Computed properties of CaSr4Se3S2 (Cm)

This crystal was modelled from CaPb4S5 (I4/m) by replacing 60% of the S by Se in an ordered pattern, then replacing Pb by Sr.

The geometry is from r2SCAN (our DFT code, 500 eV cutoff) under symmetry constraints. Single-point runs followed with the hybrid HSE06 (our DFT code). Values from PBEsol (our DFT code) follow a separate relaxation.

Computing times, on virtual CPUs of a shared Intel Xeon server
Method | k-points | One run
r2SCAN (our DFT code) | 5×5×5 | 3.5 min on 2 CPUs
PBEsol (our DFT code) | 5×5×5 | 3.1 min on 2 CPUs
r2SCAN+SOC (our DFT code) | 5×5×5 | 9.8 min on 2 CPUs
HSE06 (our DFT code) | 3×3×3 | 2.7 min on 2 CPUs
sX-LDA (VASP) | 3×3×3 | not given
One run is the wall time to compute the 10-atom cell from scratch, at fixed geometry with those k-points, plus any analysis of its bands, orbitals and charges, which differs between methods.

The formation energy's elemental references include the S8 molecule.

The crystal is monoclinic (Cm). Its primitive cell in POSCAR format:
CaSr4Se3S2
1.0
-4.8286 4.834 3.072
4.8286 -4.834 3.072
4.8234 4.8287 -3.072
S Se Ca Sr
2 3 1 4
Direct
0.4994 0.4988 0.9983
0.7079 0.9044 0.6123
0.0966 0.7073 0.8039
0.9049 0.2935 0.1984
0.2912 0.0956 0.3868
0.9939 0.9974 0.9913
0.2067 0.4044 0.6111
0.7915 0.6011 0.3926
0.5983 0.201 0.7994
0.4096 0.7964 0.206

Ca has 3 S at 2.90 to 3.07 and 3 Se at 2.97 to 3.02 Å.

Property | r2SCAN | HSE06 | PBEsol
Band gap (eV) | 2.72 | 3.20 | 2.09
Formation energy (eV/atom) | −2.397 | n/a | −2.112
Volume per atom (Å³) | 28.65 | n/a | 27.63
Mean static permittivity | 11.9 | n/a | 12.8
Harmonic-mean hole mass (m_e) | 0.50 | n/a | n/a

In r2SCAN the gap is indirect; the valence edge is mainly Se p and S p; the conduction edge is mainly Sr d.

At 0 K, r2SCAN finds no imaginary vibration at the zone centre.